Tetragonal TaNiSi2 from first principles

TaNiSi2 was modelled from TiNiSi2 (Pmc21; itself made from TiSi by substitution) by replacing Ti by Ta.

How was it computed?
VASP relaxed the cell in PBEsol, with PBE PAW potentials (Si, Ni, Ta_pv), a 450 eV cutoff, Gaussian smearing of 0.1 eV. That geometry also served for r2SCAN (VASP). A copy was also relaxed with the machine-learned potential MACE-MPA-0.

Computing times, on virtual CPUs of a shared server
Method | k-points | One run
PBEsol (VASP) | 11×11×12 | 50 s on 1 CPU
r2SCAN (VASP) | 11×11×12 | 5.3 min on 1 CPU
MACE-MPA-0 | n/a | under 1 s on 1 CPU
One run is the wall time to compute the 4-atom cell from scratch, at fixed geometry with those k-points, plus any analysis of its bands, orbitals and charges, which differs between methods.

A machine-learned potential finds that this structure, once disturbed, distorts and gains at least 106 meV per atom. The density of states is a broadened average over interpolated bands, and can be 20% or more from the value at the Fermi level itself. The properties listed below are for a state with no moment on Ni. The Fermi velocity is from interpolated bands, which at times puts it 10 to 20% too low.

Where are the atoms?
The crystal is tetragonal, P4/mmm (No. 123), with a = 3.875 Å, c = 3.505 Å. Its sites are Si 2f (0, 1/2, 0); Ta 1b (0, 0, 1/2); Ni 1d (1/2, 1/2, 1/2).

What does the calculation predict?
Property | Method and value
Formation energy (eV/atom) | PBEsol gives −0.340, MACE-MPA-0 gives −0.295
Volume per atom (Å³) | PBEsol gives 13.16, MACE-MPA-0 gives 13.39
Density of states at E_F (states/eV per atom) | PBEsol gives 0.62, r2SCAN gives 0.56
Mean Fermi velocity (10⁵ m/s) | PBEsol gives 4.0, r2SCAN gives 4.5

It has no band gap in PBEsol, and the states at the Fermi level are mainly Ta d and Ni d.

What is known of its stability?
At 0 K, MACE-MPA-0 finds almost no stiffness against one strain.